Relaxed structures: HfO2

In HfO2, every Hf atom was replaced by V or Sn. Each began in the structure of HfO2, and the atoms and the lattice relaxed within its symmetry.

VO2 (I41/amd), held on the lattice of HfO2, spin-polarized, relaxed in PBE (VASP):
{"group": "I4_1/amd", "origin": 2, "cell": {"a": 4.005, "c": 10.579}, "sites": [["O", "8e", 0, 0.25, 0.1841], ["V", "4b", 0, 0.25, 0.375]]}
